Relaxed structures: Al2CS

In Al2CS, one Al atom in 16 was replaced by Zn or Sn. All runs used one cell of 32 atoms, in which the atoms and the lattice relaxed.

Zn substituting for Al in Al2CS (P-4m2), 1 in 16, relaxed in r2SCAN (VASP):
{"group": "Fmm2", "cell": {"a": 13.795, "b": 13.798, "c": 10.237}, "sites": [["Al", "4a", 0, 0, 0.2775], ["Al", "8b", 0.25, 0.25, 0.2805], ["Al", "8c", 0, 0.2487, 0.7784], ["Al", "8d", 0.2474, 0, 0.2793], ["Al", "16e", 0.1232, 0.1251, 0.4697], ["Al", "16e", 0.1258, 0.1263, 0.9689], ["C", "8d", 0.1233, 0, 0.3752], ["C", "8d", 0.1322, 0, 0.8816], ["C", "16e", 0.1248, 0.2495, 0.3738], ["S", "8c", 0, 0.1249, 0.1232], ["S", "8c", 0, 0.1254, 0.6239], ["S", "16e", 0.2492, 0.1253, 0.6252], ["Zn", "4a", 0, 0, 0.788]]}

Zn substituting for Al in Al2CS (P-4m2), 1 in 16, relaxed in PBEsol (VASP):
{"group": "Fmm2", "cell": {"a": 13.804, "b": 13.806, "c": 10.219}, "sites": [["Al", "4a", 0, 0, 0.4721], ["Al", "8b", 0.25, 0.25, 0.4692], ["Al", "8c", 0, 0.2472, 0.4699], ["Al", "8d", 0.2489, 0, 0.9715], ["Al", "16e", 0.1249, 0.1231, 0.2801], ["Al", "16e", 0.1262, 0.1258, 0.7819], ["C", "8c", 0, 0.1231, 0.3747], ["C", "8c", 0, 0.1314, 0.87], ["C", "16e", 0.2492, 0.1248, 0.3762], ["S", "8d", 0.1246, 0, 0.1248], ["S", "8d", 0.1249, 0, 0.6272], ["S", "16e", 0.1252, 0.2493, 0.1249], ["Zn", "4a", 0, 0, 0.9604]]}

Sn substituting for Al in Al2CS (P-4m2), 1 in 16, relaxed in r2SCAN (VASP):
{"group": "Fmm2", "cell": {"a": 13.814, "b": 13.866, "c": 10.32}, "sites": [["Al", "4a", 0, 0, 0.469], ["Al", "8b", 0.25, 0.25, 0.4683], ["Al", "8c", 0, 0.2458, 0.47], ["Al", "8d", 0.2489, 0, 0.4667], ["Al", "16e", 0.1251, 0.1257, 0.2856], ["Al", "16e", 0.1282, 0.1275, 0.7777], ["C", "8c", 0, 0.1237, 0.376], ["C", "8c", 0, 0.1344, 0.8659], ["C", "16e", 0.2498, 0.1255, 0.8763], ["S", "8d", 0.1247, 0, 0.6257], ["S", "8d", 0.1312, 0, 0.1328], ["S", "16e", 0.1252, 0.2481, 0.1245], ["Sn", "4a", 0, 0, 0.9637]]}

Sn substituting for Al in Al2CS (P-4m2), 1 in 16, relaxed in PBEsol (VASP):
{"group": "Fmm2", "cell": {"a": 13.811, "b": 13.86, "c": 10.328}, "sites": [["Al", "4a", 0, 0, 0.4688], ["Al", "8b", 0.25, 0.25, 0.4681], ["Al", "8c", 0, 0.2461, 0.4698], ["Al", "8d", 0.2485, 0, 0.4664], ["Al", "16e", 0.1251, 0.1259, 0.2857], ["Al", "16e", 0.1281, 0.1275, 0.7778], ["C", "8c", 0, 0.1238, 0.3759], ["C", "8c", 0, 0.1338, 0.8662], ["C", "16e", 0.2497, 0.1255, 0.8763], ["S", "8d", 0.1247, 0, 0.6257], ["S", "8d", 0.1316, 0, 0.1326], ["S", "16e", 0.1252, 0.248, 0.1244], ["Sn", "4a", 0, 0, 0.9649]]}
